Relaxed structures: CaCr2O4

In CaCr2O4, the spins of the Cr atoms were started parallel, alternating in sign from one plane of Cr to the next, or absent. Indices refer to the conventional cell of the ordered crystal (Fd-3m). The atoms, the lattice and the sizes of the moments relaxed in each state.

CaCr2O4 (Fd-3m), spins ferromagnetic, relaxed in PBEsol (VASP):
{"group": "Fd-3m", "origin": 2, "cell": {"a": 8.647}, "sites": [["Ca", "8a", 0.125, 0.125, 0.125], ["Cr", "16d", 0, 0, 0.5], ["O", "32e", 0.0197, 0.0197, 0.7303]]}

CaCr2O4 (started in Fd-3m), spins alternating (001) planes, relaxed in PBEsol (VASP):
{"group": "I4_1/amd", "origin": 2, "cell": {"a": 6.47, "c": 7.278}, "sites": [["Ca", "4a", 0, 0.25, 0.875], ["Cr", "8d", 0, 0, 0.5], ["O", "16h", 0, 0.0636, 0.234]]}

CaCr2O4 (started in Fd-3m), no spin, relaxed in PBEsol (VASP):
{"group": "I4_1/amd", "origin": 2, "cell": {"a": 6.023, "c": 8.533}, "sites": [["Ca", "4a", 0, 0.25, 0.875], ["Cr", "8d", 0, 0, 0.5], ["O", "16h", 0, 0.0393, 0.27]]}
